Relaxed structures: Cs2SnBrCl5

Films of Cs2SnBrCl5 with (100) faces were cut to different thicknesses. Each has the bulk's composition, and bare surfaces. Indices refer to the conventional cell of the ordered crystal (I4mm). On the cubic axes of the simpler crystal in which Br and Cl aren't told apart, (100) is of the type {110}. The in-plane lattice was held at the bulk's, and all atoms relaxed.

The (100) surface of Cs2SnBrCl5 (I4mm), 3.7 Å film, relaxed in PBEsol (VASP):
9
Lattice="10.3223 0 0 0 7.4212 0 0 0 16.4734" pbc="T T F"
Cl 5.141 1.958 6.511
Cl 5.141 5.464 6.511
Cs 2.926 0 8.237
Cs 7.362 0 8.237
Cl 2.689 3.711 8.237
Sn 5.141 3.711 8.237
Br 7.768 3.711 8.237
Cl 5.141 1.958 9.962
Cl 5.141 5.464 9.962

The (100) surface of Cs2SnBrCl5 (I4mm), 7.4 Å film, relaxed in PBEsol (VASP):
18
Lattice="10.3223 0 0 0 7.4212 0 0 0 20.1841" pbc="T T F"
Cl 5.101 1.911 6.597
Cl 5.101 5.51 6.597
Sn 5.142 3.711 8.222
Br 7.755 3.711 8.187
Cl 2.696 3.711 8.333
Cs 2.744 0 8.392
Cs 7.555 0 8.38
Cl 0.017 1.694 10.128
Cl 5.178 2.017 10.056
Cl 5.178 5.404 10.056
Cl 0.017 5.728 10.128
Cs 2.394 3.711 11.804
Cs 7.905 3.711 11.793
Cl 7.857 0 11.851
Br 2.594 0 11.997
Sn 10.304 0 11.962
Cl 10.262 1.8 13.587
Cl 10.262 5.622 13.587

The (100) surface of Cs2SnBrCl5 (I4mm), 11.1 Å film, relaxed in PBEsol (VASP):
27
Lattice="10.3223 0 0 0 7.4212 0 0 0 23.8947" pbc="T T F"
Cl 5.106 1.917 6.552
Cl 5.106 5.504 6.552
Sn 5.139 3.711 8.188
Br 7.751 3.711 8.201
Cs 2.749 0 8.332
Cl 2.694 3.711 8.32
Cs 7.535 0 8.384
Cl 5.167 2.002 10.004
Cl 5.167 5.42 10.004
Cl 10.308 1.726 10.201
Cl 10.308 5.695 10.201
Br 2.598 0 11.947
Cl 7.863 0 11.947
Sn 10.314 0 11.947
Cs 2.607 3.711 11.947
Cs 7.716 3.711 11.947
Cl 10.308 1.726 13.694
Cl 10.308 5.695 13.694
Cl 5.167 2.002 13.891
Cl 5.167 5.42 13.891
Cs 7.535 0 15.511
Cs 2.749 0 15.563
Cl 2.694 3.711 15.575
Sn 5.139 3.711 15.707
Br 7.751 3.711 15.693
Cl 5.106 1.917 17.343
Cl 5.106 5.504 17.343

The (100) surface of Cs2SnBrCl5 (I4mm), 14.8 Å film, relaxed in PBEsol (VASP):
36
Lattice="10.3223 0 0 0 7.4212 0 0 0 27.6054" pbc="T T F"
Cl 5.099 1.918 6.564
Cl 5.099 5.503 6.564
Sn 5.135 3.711 8.201
Br 7.747 3.711 8.203
Cs 2.745 0 8.338
Cl 2.692 3.711 8.335
Cs 7.532 0 8.376
Cl 5.167 2.002 10.017
Cl 5.167 5.419 10.017
Cl 10.315 1.721 10.156
Cl 10.315 5.7 10.156
Cl 7.864 0 11.924
Sn 10.312 0 11.911
Cs 2.59 3.711 11.943
Cs 7.723 3.711 11.916
Br 2.597 0 11.952
Cl 10.303 1.742 13.639
Cl 10.303 5.679 13.639
Cl 5.142 1.969 13.967
Cl 5.142 5.453 13.967
Cs 2.562 0 15.69
Cs 7.751 0 15.662
Cl 2.703 3.711 15.681
Sn 5.151 3.711 15.694
Br 7.758 3.711 15.653
Cl 5.154 1.989 17.449
Cl 5.154 5.432 17.449
Cl 0.006 1.709 17.588
Cl 0.006 5.712 17.588
Cs 2.371 3.711 19.229
Cl 7.853 0 19.271
Cs 7.906 3.711 19.268
Br 2.586 0 19.402
Sn 10.296 0 19.405
Cl 10.261 1.793 21.042
Cl 10.261 5.629 21.042
